Relaxed structures: Fe4Pd5

In Fe4Pd5, a fraction x of the Pd atoms was replaced by Pt. Every composition used one cell of 9 atoms with 5 of these sites, and the atoms and the lattice relaxed.

Fe4Pd3Pt2 (Imm2), spin-polarized, relaxed in PBEsol:
{"group": "Imm2", "cell": {"a": 3.801, "b": 7.989, "c": 7.994}, "sites": [["Fe", "2b", 0, 0.5, 0.3426], ["Fe", "2b", 0, 0.5, 0.6613], ["Fe", "4d", 0, 0.1597, 0.0004], ["Pd", "2b", 0, 0.5, 0.999], ["Pd", "4d", 0, 0.1682, 0.6685], ["Pt", "4d", 0, 0.1708, 0.3297]]}

Fe4Pd2Pt3 (Fmm2), spin-polarized, relaxed in PBEsol:
{"group": "Fmm2", "cell": {"a": 3.798, "b": 11.351, "c": 11.308}, "sites": [["Fe", "8c", 0, 0.1697, 0.8305], ["Fe", "8c", 0, 0.1705, 0.1705], ["Pd", "4a", 0, 0, 0.6686], ["Pd", "4a", 0, 0, 0.9996], ["Pt", "4a", 0, 0, 0.3294], ["Pt", "8c", 0, 0.1692, 0.5001]]}

Fe4PdPt4 (I4/mmm), spin-polarized, relaxed in PBEsol:
{"group": "I4/mmm", "cell": {"a": 8.029, "c": 3.796}, "sites": [["Fe", "8i", 0, 0.3401, 0], ["Pd", "2a", 0, 0, 0], ["Pt", "8h", 0.1694, 0.1694, 0.5]]}
